Relaxed structures: UCuSn

Biaxial strain was applied to UCuSn in the (0001) plane. Positive strain is tensile. The atoms and the rest of the lattice relaxed, so that the only stress is the imposed one.

UCuSn (P63/mmc), spin-polarized, unstable to distortion according to a learned potential, relaxed in PBEsol:
{"group": "P6_3/mmc", "cell": {"a": 4.844, "c": 5.636}, "sites": [["Cu", "2d", "1/3", "2/3", 0.75], ["Sn", "2c", "1/3", "2/3", 0.25], ["U", "2a", 0, 0, 0]]}

UCuSn (P63/mmc), spin-polarized, unstable to distortion according to a learned potential, relaxed in r2SCAN:
{"group": "P6_3/mmc", "cell": {"a": 4.907, "c": 5.8}, "sites": [["Cu", "2d", "1/3", "2/3", 0.75], ["Sn", "2c", "1/3", "2/3", 0.25], ["U", "2a", 0, 0, 0]]}

UCuSn (P63/mmc), +1% biaxial strain in the (0001) plane, spin-polarized, relaxed in PBEsol:
{"group": "P6_3/mmc", "cell": {"a": 4.892, "c": 5.582}, "sites": [["Cu", "2d", "1/3", "2/3", 0.75], ["Sn", "2c", "1/3", "2/3", 0.25], ["U", "2a", 0, 0, 0]]}

UCuSn (P63/mmc), +1% biaxial strain in the (0001) plane, spin-polarized, relaxed in r2SCAN:
{"group": "P6_3/mmc", "cell": {"a": 4.956, "c": 5.745}, "sites": [["Cu", "2d", "1/3", "2/3", 0.75], ["Sn", "2c", "1/3", "2/3", 0.25], ["U", "2a", 0, 0, 0]]}

UCuSn (P63/mmc), +2% biaxial strain in the (0001) plane, spin-polarized, relaxed in PBEsol:
{"group": "P6_3/mmc", "cell": {"a": 4.941, "c": 5.536}, "sites": [["Cu", "2d", "1/3", "2/3", 0.75], ["Sn", "2c", "1/3", "2/3", 0.25], ["U", "2a", 0, 0, 0]]}

UCuSn (P63/mmc), +2% biaxial strain in the (0001) plane, spin-polarized, relaxed in r2SCAN:
{"group": "P6_3/mmc", "cell": {"a": 5.005, "c": 5.701}, "sites": [["Cu", "2d", "1/3", "2/3", 0.75], ["Sn", "2c", "1/3", "2/3", 0.25], ["U", "2a", 0, 0, 0]]}

UCuSn (P63/mmc), +3% biaxial strain in the (0001) plane, spin-polarized, relaxed in PBEsol:
{"group": "P6_3/mmc", "cell": {"a": 4.989, "c": 5.493}, "sites": [["Cu", "2d", "1/3", "2/3", 0.75], ["Sn", "2c", "1/3", "2/3", 0.25], ["U", "2a", 0, 0, 0]]}

UCuSn (P63/mmc), +3% biaxial strain in the (0001) plane, spin-polarized, relaxed in r2SCAN:
{"group": "P6_3/mmc", "cell": {"a": 5.054, "c": 5.661}, "sites": [["Cu", "2d", "1/3", "2/3", 0.75], ["Sn", "2c", "1/3", "2/3", 0.25], ["U", "2a", 0, 0, 0]]}

UCuSn (P63/mmc), +3% biaxial strain in the (0001) plane, other dimensions held, spin-polarized, relaxed in PBEsol:
{"group": "P6_3/mmc", "cell": {"a": 4.989, "c": 5.636}, "sites": [["Cu", "2d", "1/3", "2/3", 0.75], ["Sn", "2c", "1/3", "2/3", 0.25], ["U", "2a", 0, 0, 0]]}

UCuSn (P63/mmc), +3% biaxial strain in the (0001) plane, other dimensions held, spin-polarized, relaxed in r2SCAN:
{"group": "P6_3/mmc", "cell": {"a": 5.054, "c": 5.799}, "sites": [["Cu", "2d", "1/3", "2/3", 0.75], ["Sn", "2c", "1/3", "2/3", 0.25], ["U", "2a", 0, 0, 0]]}
